Relaxed structures: Ti3Mo2Zn

In Ti3Mo2Zn, every Mo atom was replaced by Nb, Ta or W. Each began in the structure of Ti3Mo2Zn, and the atoms and the lattice relaxed within its symmetry.

Ti3Mo2Zn (Cmmm), relaxed in PBEsol:
{"group": "Cmmm", "cell": {"a": 4.401, "b": 12.889, "c": 3.207}, "sites": [["Mo", "4j", 0, 0.1621, 0.5], ["Ti", "2a", 0, 0, 0], ["Ti", "4i", 0, 0.3261, 0], ["Zn", "2c", 0, 0.5, 0.5]]}

Ti3Nb2Zn (Cmmm), relaxed in PBEsol:
{"group": "Cmmm", "cell": {"a": 4.526, "b": 12.984, "c": 3.303}, "sites": [["Nb", "4j", 0, 0.1599, 0.5], ["Ti", "2a", 0, 0, 0], ["Ti", "4i", 0, 0.3285, 0], ["Zn", "2c", 0, 0.5, 0.5]]}

Ti3Ta2Zn (Cmmm), relaxed in PBEsol:
{"group": "Cmmm", "cell": {"a": 4.185, "b": 12.721, "c": 3.681}, "sites": [["Ta", "4j", 0, 0.1665, 0.5], ["Ti", "2a", 0, 0, 0], ["Ti", "4i", 0, 0.3369, 0], ["Zn", "2c", 0, 0.5, 0.5]]}

Ti3W2Zn (Cmmm), relaxed in PBEsol:
{"group": "Cmmm", "cell": {"a": 4.425, "b": 12.98, "c": 3.205}, "sites": [["Ti", "2a", 0, 0, 0], ["Ti", "4i", 0, 0.3271, 0], ["W", "4j", 0, 0.1637, 0.5], ["Zn", "2c", 0, 0.5, 0.5]]}

Ti3Nb2Zn (Cmmm), held on the lattice of Ti3Mo2Zn, relaxed in r2SCAN:
{"group": "Cmmm", "cell": {"a": 4.446, "b": 12.973, "c": 3.239}, "sites": [["Nb", "4j", 0, 0.1593, 0.5], ["Ti", "2a", 0, 0, 0], ["Ti", "4i", 0, 0.329, 0], ["Zn", "2c", 0, 0.5, 0.5]]}

Ti3Nb2Zn (Cmmm), held on the lattice of Ti3Mo2Zn, relaxed in PBEsol:
{"group": "Cmmm", "cell": {"a": 4.401, "b": 12.888, "c": 3.208}, "sites": [["Nb", "4j", 0, 0.1597, 0.5], ["Ti", "2a", 0, 0, 0], ["Ti", "4i", 0, 0.3294, 0], ["Zn", "2c", 0, 0.5, 0.5]]}
